Relaxed structures: NbWS2Te2

The amount of P in NbWS2Te2 was varied, by putting it in place of one S atom in cells of 24 and 12 atoms. In each cell the atoms and the lattice relaxed.

NbWS2Te2 (P-6m2), relaxed in r2SCAN+rVV10 (VASP):
{"group": "P-6m2", "cell": {"a": 3.331, "c": 13.741}, "sites": [["Nb", "1a", 0, 0, 0], ["S", "2g", 0, 0, 0.3898], ["Te", "2h", "1/3", "2/3", 0.1468], ["W", "1d", "1/3", "2/3", 0.5]]}

P substituting for S in NbWS2Te2 (P-6m2), 12.5% P, relaxed in r2SCAN+rVV10 (VASP):
{"group": "P3m1", "cell": {"a": 6.698, "c": 13.532}, "sites": [["Nb", "1b", "1/3", "2/3", 0.0022], ["Nb", "3d", 0.349, 0.1745, 0.0018], ["P", "1b", "1/3", "2/3", 0.3858], ["S", "1b", "1/3", "2/3", 0.6099], ["S", "3d", 0.3301, 0.1651, 0.6092], ["S", "3d", 0.3343, 0.1671, 0.3877], ["Te", "1a", 0, 0, 0.1453], ["Te", "1a", 0, 0, 0.8578], ["Te", "3d", 0.5001, 0.0003, 0.1517], ["Te", "3d", 0.5005, 0.0011, 0.8517], ["W", "1a", 0, 0, 0.4976], ["W", "3d", 0.0013, 0.5006, 0.4984]]}

P substituting for S in NbWS2Te2 (P-6m2), 12.5% P, relaxed in rev-vdW-DF2 (VASP):
{"group": "P3m1", "cell": {"a": 6.652, "c": 13.458}, "sites": [["Nb", "1b", "1/3", "2/3", 0.0023], ["Nb", "3d", 0.3349, 0.1674, 0.0018], ["P", "1b", "1/3", "2/3", 0.3827], ["S", "1b", "1/3", "2/3", 0.6117], ["S", "3d", 0.3304, 0.1652, 0.6112], ["S", "3d", 0.3344, 0.1672, 0.3858], ["Te", "1a", 0, 0, 0.153], ["Te", "1a", 0, 0, 0.8502], ["Te", "3d", 0.0002, 0.5001, 0.8493], ["Te", "3d", 0.0006, 0.5003, 0.1543], ["W", "1a", 0, 0, 0.4977], ["W", "3d", 0.0012, 0.5006, 0.4984]]}

P substituting for S in NbWS2Te2 (P-6m2), 25% P, relaxed in r2SCAN+rVV10 (VASP):
12
Lattice="3.3633 0 0 -1.6817 2.9127 0 0 0 26.8012" pbc="T T T"
Nb 0 0 0.159
Te 0 1.942 2.161
P 0 0 5.165
W 0 1.942 6.638
S 0 0 8.149
Te 0 1.942 11.283
Nb 0 0 13.275
Te 0 1.942 15.269
S 0 0 18.61
W 0 1.942 20.115
S 0 0 21.619
Te 0 1.942 24.964

P substituting for S in NbWS2Te2 (P-6m2), 25% P, relaxed in rev-vdW-DF2 (VASP):
12
Lattice="3.3333 0 0 -1.6666 2.8867 0 0 0 26.6983" pbc="T T T"
Nb 0 0 0.17
Te 0 1.924 2.227
P 0 0 5.078
W 0 1.924 6.598
S 0 0 8.128
Te 0 1.924 11.184
Nb 0 0 13.228
Te 0 1.924 15.263
S 0 0 18.519
W 0 1.924 20.044
S 0 0 21.569
Te 0 1.924 24.834
